Monoclinic In2S2Se from first principles

The starting structure is that of In2S3 (R-3c), with 1/3 of the S replaced by Se in one ordered arrangement.

We optimised the atoms and lattice with plane-wave PBEsol in GPAW, keeping the symmetry. We then ran r2SCAN+D3(BJ) (VASP) on the result. For comparison we relaxed it with the machine-learned potential PET-MAD-S 1.6.

Computing times, on virtual CPUs of a shared server
Method | k-points | One run
PBEsol (GPAW) | 6×6×6 | 3.6 min on 8 CPUs
r2SCAN+D3(BJ) (VASP) | 6×6×6 | not given
PET-MAD-S 1.6 | n/a | under 1 s on 1 CPU
One run is the wall time to compute the 10-atom cell from scratch, at fixed geometry with those k-points, plus any analysis of its bands, orbitals and charges, which differs between methods.

The density of states is a broadened average over interpolated bands, and can be 20% or more from the value at the Fermi level itself. The orbitals' densities at the program's own Fermi level add up to more than the PBEsol density of states. Two such values in three are over 10% too low, and some by half. The formation energy's elemental references include the S8 molecule.

data_In2S2Se
_symmetry_space_group_name_H-M 'Cc'
_symmetry_Int_Tables_number 9
_cell_length_a 11.536
_cell_length_b 6.692
_cell_length_c 7.036
_cell_angle_alpha 90
_cell_angle_beta 122.06
_cell_angle_gamma 90
loop_
_atom_site_label
_atom_site_fract_x
_atom_site_fract_y
_atom_site_fract_z
S1 0.0049 0.545 0.2543
S2 0.1483 0.1043 0.2483
Se1 0.3499 0.5963 0.2469
In1 0.3944 0.2301 0.4334
In2 0.1025 0.2396 0.5672

Property | Method and value
Band gap (eV) | PBEsol gives 0.00, r2SCAN+D3(BJ) gives 0.60
Formation energy (eV/atom) | PBEsol gives −0.548, PET-MAD-S 1.6 gives −0.717
Volume per atom (Å³) | PBEsol gives 23.01, PET-MAD-S 1.6 gives 23.39
Bulk modulus (GPa) | PET-MAD-S 1.6 gives 75
Density of states at E_F (states/eV per atom) | PBEsol gives 0.01

It has no band gap in PBEsol.

At 0 K, PET-MAD-S 1.6 finds no imaginary vibration in a supercell of 80 atoms.